Relaxed structures: In3Al3P2As4

In In3Al3P2As4, one P atom in 6 (next to 4 Al) was replaced by Si or Ge. All runs used one cell of 36 atoms, in which the atoms and the lattice relaxed.

In3Al3P2As4 (P3m1), relaxed in r2SCAN+D3(BJ)-ATM:
{"group": "P3m1", "cell": {"a": 4.095, "c": 20.182}, "sites": [["Al", "1b", "1/3", "2/3", 0.4517], ["Al", "1b", "1/3", "2/3", 0.962], ["Al", "1c", "2/3", "1/3", 0.3003], ["As", "1a", 0, 0, 0.9995], ["As", "1b", "1/3", "2/3", 0.8414], ["As", "1c", "2/3", "1/3", 0.1798], ["As", "1c", "2/3", "1/3", 0.6622], ["In", "1a", 0, 0, 0.1298], ["In", "1a", 0, 0, 0.6121], ["In", "1c", "2/3", "1/3", 0.7914], ["P", "1a", 0, 0, 0.4856], ["P", "1b", "1/3", "2/3", 0.3343]]}

Si substituting for P (next to 4 Al) in In3Al3P2As4 (P3m1), 1 in 6, spin-polarized, relaxed in r2SCAN:
{"group": "P31m", "cell": {"a": 7.124, "c": 20.347}, "sites": [["Al", "1a", 0, 0, 0.0384], ["Al", "1a", 0, 0, 0.5483], ["Al", "2b", "1/3", "2/3", 0.038], ["Al", "2b", "1/3", "2/3", 0.549], ["Al", "3c", 0, 0.3371, 0.6976], ["As", "1a", 0, 0, 0.1588], ["As", "2b", "1/3", "2/3", 0.1586], ["As", "3c", 0, 0.3318, 0.3373], ["As", "3c", 0, 0.3362, 0.82], ["As", "3c", 0, 0.6673, 0.001], ["In", "3c", 0, 0.3333, 0.2089], ["In", "3c", 0, 0.6648, 0.3888], ["In", "3c", 0, 0.669, 0.8707], ["P", "2b", "1/3", "2/3", 0.666], ["P", "3c", 0, 0.665, 0.5137], ["Si", "1a", 0, 0, 0.6676]]}

Si substituting for P (next to 4 Al) in In3Al3P2As4 (P3m1), 1 in 6, spin-polarized, relaxed in PBEsol:
{"group": "P31m", "cell": {"a": 7.1, "c": 20.303}, "sites": [["Al", "1a", 0, 0, 0.4514], ["Al", "1a", 0, 0, 0.9617], ["Al", "2b", "1/3", "2/3", 0.4511], ["Al", "2b", "1/3", "2/3", 0.9622], ["Al", "3c", 0, 0.6629, 0.303], ["As", "1a", 0, 0, 0.8411], ["As", "2b", "1/3", "2/3", 0.8413], ["As", "3c", 0, 0.3326, 0.9993], ["As", "3c", 0, 0.6634, 0.1804], ["As", "3c", 0, 0.6685, 0.6626], ["In", "3c", 0, 0.3307, 0.1294], ["In", "3c", 0, 0.3356, 0.6106], ["In", "3c", 0, 0.6667, 0.7907], ["P", "2b", "1/3", "2/3", 0.334], ["P", "3c", 0, 0.3348, 0.4861], ["Si", "1a", 0, 0, 0.3323]]}

Si substituting for P (next to 4 Al) in In3Al3P2As4 (P3m1), 1 in 6, spin-polarized, relaxed in r2SCAN+D3(BJ)-ATM:
{"group": "P31m", "cell": {"a": 7.097, "c": 20.273}, "sites": [["Al", "1a", 0, 0, 0.4517], ["Al", "1a", 0, 0, 0.9617], ["Al", "2b", "1/3", "2/3", 0.451], ["Al", "2b", "1/3", "2/3", 0.9621], ["Al", "3c", 0, 0.6627, 0.3025], ["As", "1a", 0, 0, 0.8413], ["As", "2b", "1/3", "2/3", 0.8415], ["As", "3c", 0, 0.3327, 0.9991], ["As", "3c", 0, 0.6638, 0.1801], ["As", "3c", 0, 0.6682, 0.6627], ["In", "3c", 0, 0.3309, 0.1293], ["In", "3c", 0, 0.3352, 0.6111], ["In", "3c", 0, 0.6666, 0.791], ["P", "2b", "1/3", "2/3", 0.334], ["P", "3c", 0, 0.3349, 0.4862], ["Si", "1a", 0, 0, 0.3323]]}

Ge substituting for P (next to 4 Al) in In3Al3P2As4 (P3m1), 1 in 6, spin-polarized, relaxed in r2SCAN:
{"group": "P31m", "cell": {"a": 7.138, "c": 20.298}, "sites": [["Al", "1a", 0, 0, 0.0384], ["Al", "1a", 0, 0, 0.5469], ["Al", "2b", "1/3", "2/3", 0.038], ["Al", "2b", "1/3", "2/3", 0.5489], ["Al", "3c", 0, 0.3402, 0.6979], ["As", "1a", 0, 0, 0.1589], ["As", "2b", "1/3", "2/3", 0.1588], ["As", "3c", 0, 0.3318, 0.3376], ["As", "3c", 0, 0.3357, 0.8203], ["As", "3c", 0, 0.6672, 0.001], ["Ge", "1a", 0, 0, 0.6687], ["In", "3c", 0, 0.3334, 0.2088], ["In", "3c", 0, 0.665, 0.3881], ["In", "3c", 0, 0.6687, 0.8705], ["P", "2b", "1/3", "2/3", 0.666], ["P", "3c", 0, 0.6651, 0.5137]]}

Ge substituting for P (next to 4 Al) in In3Al3P2As4 (P3m1), 1 in 6, spin-polarized, relaxed in PBEsol:
{"group": "P31m", "cell": {"a": 7.114, "c": 20.257}, "sites": [["Al", "1a", 0, 0, 0.0383], ["Al", "1a", 0, 0, 0.5474], ["Al", "2b", "1/3", "2/3", 0.0378], ["Al", "2b", "1/3", "2/3", 0.5486], ["Al", "3c", 0, 0.3401, 0.6973], ["As", "1a", 0, 0, 0.1591], ["As", "2b", "1/3", "2/3", 0.1589], ["As", "3c", 0, 0.3314, 0.3376], ["As", "3c", 0, 0.3362, 0.8199], ["As", "3c", 0, 0.6674, 0.0008], ["Ge", "1a", 0, 0, 0.6686], ["In", "3c", 0, 0.3334, 0.2091], ["In", "3c", 0, 0.6645, 0.3888], ["In", "3c", 0, 0.669, 0.8705], ["P", "2b", "1/3", "2/3", 0.666], ["P", "3c", 0, 0.6651, 0.5138]]}

Ge substituting for P (next to 4 Al) in In3Al3P2As4 (P3m1), 1 in 6, spin-polarized, relaxed in r2SCAN+D3(BJ)-ATM:
{"group": "P31m", "cell": {"a": 7.111, "c": 20.225}, "sites": [["Al", "1a", 0, 0, 0.453], ["Al", "1a", 0, 0, 0.9617], ["Al", "2b", "1/3", "2/3", 0.4511], ["Al", "2b", "1/3", "2/3", 0.9621], ["Al", "3c", 0, 0.6597, 0.3022], ["As", "1a", 0, 0, 0.8412], ["As", "2b", "1/3", "2/3", 0.8413], ["As", "3c", 0, 0.3328, 0.999], ["As", "3c", 0, 0.6643, 0.1799], ["As", "3c", 0, 0.6682, 0.6625], ["Ge", "1a", 0, 0, 0.3312], ["In", "3c", 0, 0.3313, 0.1294], ["In", "3c", 0, 0.335, 0.6117], ["In", "3c", 0, 0.6666, 0.7912], ["P", "2b", "1/3", "2/3", 0.334], ["P", "3c", 0, 0.3348, 0.4861]]}
